Crystal record: LiCdVF6 (P-31c)

The starting structure is Materials Project mp-1210866.

VASP relaxed the atoms and the lattice in PBE+U, with PBE PAW potentials (Li_sv, F, V_pv, Cd), a 520 eV cutoff, Gaussian smearing of 0.05 eV, U = 3.25 eV on V d and 5×5×3 k-points along the computed cell's own vectors. r2SCAN was run once at that geometry, with no U, from the same starting spins. The spins are collinear and spin–orbit coupling is left out, so no moment has an orbital part. An atom's moment is the part within a sphere round it, so the atoms' moments needn't add up to the cell's. In a test, such moments on V to Ni lay typically 0.2 to 0.4 μB from measured ordered moments. In a test, a search of spin orders like the one below ended with antiparallel spins for three in four known antiferromagnets, and with parallel ones for seven in eight ferromagnets.

Computing times, on virtual CPUs of a shared Intel Xeon server
Method | k-points | Work | Runs | Total CPU time
PBE+U (VASP) | 5×5×3 | 1 cell of 18 atoms, relaxed | 3 | 40 min
r2SCAN (VASP) | 5×5×3 | 1 cell of 18 atoms, fixed geometry | 1 | 44 min
A total includes any relaxation, mostly from another method's geometry, and further runs for band edges, spin states, other properties or references, whose cells and meshes can differ.

The PBE+U formation energy is against the pure elements, each relaxed by the same method but with no U on V. It includes the fitted corrections of Wang et al. (2021) that the Materials Project uses: −0.462 eV for each F and −1.700 eV for each V. In a test on known compounds, such values lay typically 0.05 eV per atom from measured enthalpies, and over 0.18 in one case of ten. It doesn't show whether the crystal is stable against other compounds.

Property | Method and value
Net spin moment of the 18-atom cell | PBE+U gives 4.00 μB, r2SCAN gives 4.01 μB
Formation energy | PBE+U gives −2.997 eV/atom
Volume | PBE+U gives 12.83 Å³ per atom

In PBE+U the state given has parallel spins, and a gap at the computed k-points. Its spins started with sizes of 3 μB on V. The crystal was first relaxed from a start with parallel spins, and one other pattern of signs was then tried at that geometry. The first state is the one given. The other had antiparallel spins that cancel, and lay within 1 meV per atom of V of it, above or below. So small a difference leaves the true order open. The relaxation kept the symmetry of the atoms and their starting spins. Any distortions of under 0.02 Å were then averaged out.

The crystal is trigonal (P-31c). Its 18-atom cell in fractional coordinates:
a, b, c = 5.236, 5.236, 9.727 Å; α, β, γ = 90°, 90°, 120°
Li 0.3333 0.6667 0.75
Li 0.6667 0.3333 0.25
F 0.6526 0.0109 0.6381
F 0.3474 0.9891 0.3619
F 0.9891 0.6417 0.6381
F 0.6526 0.6417 0.8619
F 0.0109 0.3583 0.3619
F 0.3474 0.3583 0.1381
F 0.3583 0.3474 0.6381
F 0.9891 0.3474 0.8619
F 0.6417 0.6526 0.3619
F 0.0109 0.6526 0.1381
F 0.3583 0.0109 0.8619
F 0.6417 0.9891 0.1381
V 0.6667 0.3333 0.75
V 0.3333 0.6667 0.25
Cd 0 0 0.5
Cd 0 0 0

Spin moments in μB, in the same order of atoms:
PBE+U: 0.00 0.00 0.00 0.00 0.00 0.00 0.00 0.00 0.00 0.00 0.00 0.00 0.00 0.00 1.89 1.89 0.00 0.00
r2SCAN: 0.00 0.00 0.01 0.01 0.01 0.01 0.01 0.01 0.01 0.01 0.01 0.01 0.01 0.01 1.85 1.85 0.01 0.01

The measured lattice constant a is 5.13 Å (Viebahn et al., 1969), while PBE+U gives 5.236 Å. The measured lattice constant c is 9.52 Å (Viebahn et al., 1969), while PBE+U gives 9.727 Å.